Relaxed structures: BaLaPt8B2

One point defect at a time was put into BaLaPt8B2: B-on-Pt antisite (6-fold site); C interstitial. The perfect cell has 36 atoms. Its lattice was held, and the atoms relaxed.

BaLaPt8B2 (P6/mmm), relaxed in r2SCAN+D3(BJ):
{"group": "P6/mmm", "cell": {"a": 5.548, "c": 7.571}, "sites": [["B", "2d", "1/3", "2/3", 0.5], ["Ba", "1a", 0, 0, 0], ["La", "1b", 0, 0, 0.5], ["Pt", "2c", "1/3", "2/3", 0], ["Pt", "6i", 0, 0.5, 0.3017]]}

A neutral B-on-Pt antisite (6-fold site) in BaLaPt8B2 (P6/mmm), 36-atom cell, relaxed in r2SCAN:
{"group": "R3", "cell": {"a": 9.66, "c": 22.815}, "sites": [["B", "3a", 0, 0, 0.1678], ["B", "3a", 0, 0, 0.3744], ["B", "3a", 0, 0, 0.499], ["B", "3a", 0, 0, 0.8319], ["B", "9b", 0.01, 0.6736, 0.8348], ["Ba", "9b", 0.0007, 0.3285, 0.3314], ["La", "9b", 0.0016, 0.3342, 0.8325], ["Pt", "3a", 0, 0, 0.6647], ["Pt", "3a", 0, 0, 0.9997], ["Pt", "9b", 0.0003, 0.8327, 0.767], ["Pt", "9b", 0.0006, 0.8345, 0.0999], ["Pt", "9b", 0.001, 0.6615, 0.3318], ["Pt", "9b", 0.0012, 0.8347, 0.899], ["Pt", "9b", 0.1645, 0.6671, 0.0963], ["Pt", "9b", 0.1666, 0.6675, 0.2294], ["Pt", "9b", 0.1668, 0.1658, 0.2342]]}

A neutral B-on-Pt antisite (6-fold site) in BaLaPt8B2 (P6/mmm), 36-atom cell, relaxed in PBEsol:
{"group": "R3", "cell": {"a": 9.572, "c": 22.695}, "sites": [["B", "3a", 0, 0, 0.1684], ["B", "3a", 0, 0, 0.3704], ["B", "3a", 0, 0, 0.4982], ["B", "3a", 0, 0, 0.8322], ["B", "9b", 0.0094, 0.6719, 0.8347], ["Ba", "9b", 0.0003, 0.3277, 0.3315], ["La", "9b", 0.0014, 0.3346, 0.8326], ["Pt", "3a", 0, 0, 0.6651], ["Pt", "3a", 0, 0, 0.9997], ["Pt", "9b", 0.0001, 0.8324, 0.767], ["Pt", "9b", 0.0006, 0.834, 0.8991], ["Pt", "9b", 0.0011, 0.8348, 0.0998], ["Pt", "9b", 0.0014, 0.6588, 0.3321], ["Pt", "9b", 0.1654, 0.6672, 0.0955], ["Pt", "9b", 0.1665, 0.166, 0.2353], ["Pt", "9b", 0.167, 0.6675, 0.2301]]}

A neutral B-on-Pt antisite (6-fold site) in BaLaPt8B2 (P6/mmm), 36-atom cell, relaxed in r2SCAN+D3(BJ):
{"group": "R3", "cell": {"a": 9.609, "c": 22.714}, "sites": [["B", "3a", 0, 0, 0.1681], ["B", "3a", 0, 0, 0.3719], ["B", "3a", 0, 0, 0.4987], ["B", "3a", 0, 0, 0.832], ["B", "9b", 0.0098, 0.6725, 0.8349], ["Ba", "9b", 0.0006, 0.3284, 0.3314], ["La", "9b", 0.0013, 0.3345, 0.8325], ["Pt", "3a", 0, 0, 0.6649], ["Pt", "3a", 0, 0, 0.9997], ["Pt", "9b", 0.0008, 0.6604, 0.332], ["Pt", "9b", 0.0011, 0.8344, 0.899], ["Pt", "9b", 0.0012, 0.8347, 0.0999], ["Pt", "9b", 0.1653, 0.6672, 0.0957], ["Pt", "9b", 0.1657, 0.6667, 0.4337], ["Pt", "9b", 0.1664, 0.1655, 0.235], ["Pt", "9b", 0.1668, 0.6676, 0.2298]]}

A neutral C interstitial in BaLaPt8B2 (P6/mmm), 36-atom cell, relaxed in r2SCAN:
{"group": "R3", "cell": {"a": 9.66, "c": 22.815}, "sites": [["B", "3a", 0, 0, 0.1625], ["B", "3a", 0, 0, 0.5033], ["B", "3a", 0, 0, 0.8047], ["B", "9b", 0.0044, 0.3375, 0.4996], ["Ba", "9b", 0.0006, 0.6561, 0.3332], ["C", "3a", 0, 0, 0.8687], ["La", "9b", 0.0001, 0.6811, 0.8331], ["Pt", "3a", 0, 0, 0.0024], ["Pt", "3a", 0, 0, 0.3332], ["Pt", "3a", 0, 0, 0.6642], ["Pt", "9b", 0.0014, 0.1816, 0.9103], ["Pt", "9b", 0.0053, 0.1673, 0.2286], ["Pt", "9b", 0.0057, 0.1701, 0.1001], ["Pt", "9b", 0.0375, 0.3707, 0.9998], ["Pt", "9b", 0.1556, 0.4878, 0.4231], ["Pt", "9b", 0.1668, 0.0036, 0.4376], ["Pt", "9b", 0.1701, 0.0075, 0.5661]]}

A neutral C interstitial in BaLaPt8B2 (P6/mmm), 36-atom cell, relaxed in PBEsol:
{"group": "R3", "cell": {"a": 9.572, "c": 22.695}, "sites": [["B", "3a", 0, 0, 0.1626], ["B", "3a", 0, 0, 0.5031], ["B", "3a", 0, 0, 0.8048], ["B", "9b", 0.007, 0.3402, 0.4996], ["Ba", "9b", 0.0004, 0.6561, 0.3333], ["C", "3a", 0, 0, 0.8689], ["La", "9b", 0.0001, 0.6805, 0.833], ["Pt", "3a", 0, 0, 0.0027], ["Pt", "3a", 0, 0, 0.3332], ["Pt", "3a", 0, 0, 0.6638], ["Pt", "9b", 0.0003, 0.2968, 0.3331], ["Pt", "9b", 0.0016, 0.1813, 0.9108], ["Pt", "9b", 0.0046, 0.167, 0.2288], ["Pt", "9b", 0.0057, 0.1703, 0.0998], ["Pt", "9b", 0.1562, 0.4881, 0.4227], ["Pt", "9b", 0.1667, 0.0032, 0.4373], ["Pt", "9b", 0.1702, 0.4964, 0.2329]]}

A neutral C interstitial in BaLaPt8B2 (P6/mmm), 36-atom cell, relaxed in r2SCAN+D3(BJ):
{"group": "R3", "cell": {"a": 9.609, "c": 22.714}, "sites": [["B", "3a", 0, 0, 0.1624], ["B", "3a", 0, 0, 0.5033], ["B", "3a", 0, 0, 0.8047], ["B", "9b", 0.0053, 0.3385, 0.4996], ["Ba", "9b", 0.0005, 0.6562, 0.3332], ["C", "3a", 0, 0, 0.8686], ["La", "9b", 0.0001, 0.6807, 0.8331], ["Pt", "3a", 0, 0, 0.0024], ["Pt", "3a", 0, 0, 0.3332], ["Pt", "3a", 0, 0, 0.6641], ["Pt", "9b", 0, 0.2964, 0.3331], ["Pt", "9b", 0.0013, 0.1814, 0.9105], ["Pt", "9b", 0.0051, 0.1671, 0.2288], ["Pt", "9b", 0.0056, 0.1702, 0.0998], ["Pt", "9b", 0.1559, 0.488, 0.423], ["Pt", "9b", 0.1667, 0.0034, 0.4375], ["Pt", "9b", 0.1702, 0.0074, 0.5663]]}
